Relaxed structures: LuAuSn

In LuAuSn, every Au atom was replaced by Zn or Hg. Each began in the structure of LuAuSn, and the atoms and the lattice relaxed within its symmetry.

LuZnSn (F-43m), relaxed in LDA (GPAW):
{"group": "F-43m", "cell": {"a": 6.333}, "sites": [["Lu", "4b", 0, 0, 0.5], ["Sn", "4a", 0, 0, 0], ["Zn", "4d", 0.25, 0.25, 0.75]]}

LuZnSn (F-43m), relaxed in optB88-vdW (SIESTA):
{"group": "F-43m", "cell": {"a": 6.53}, "sites": [["Lu", "4b", 0, 0, 0.5], ["Sn", "4a", 0, 0, 0], ["Zn", "4d", 0.25, 0.25, 0.75]]}

LuHgSn (F-43m), relaxed in LDA (GPAW):
{"group": "F-43m", "cell": {"a": 6.696}, "sites": [["Hg", "4d", 0.25, 0.25, 0.75], ["Lu", "4b", 0, 0, 0.5], ["Sn", "4a", 0, 0, 0]]}

LuZnSn (F-43m), held on the lattice of LuAuSn, relaxed in PBEsol (VASP):
{"group": "F-43m", "cell": {"a": 6.558}, "sites": [["Lu", "4b", 0, 0, 0.5], ["Sn", "4a", 0, 0, 0], ["Zn", "4d", 0.25, 0.25, 0.75]]}

LuZnSn (F-43m), held on the lattice of LuAuSn, relaxed in LDA (GPAW):
{"group": "F-43m", "cell": {"a": 6.492}, "sites": [["Lu", "4b", 0, 0, 0.5], ["Sn", "4a", 0, 0, 0], ["Zn", "4d", 0.25, 0.25, 0.75]]}

LuZnSn (F-43m), held on the lattice of LuAuSn, relaxed in optB88-vdW (SIESTA):
{"group": "F-43m", "cell": {"a": 6.659}, "sites": [["Lu", "4b", 0, 0, 0.5], ["Sn", "4a", 0, 0, 0], ["Zn", "4d", 0.25, 0.25, 0.75]]}
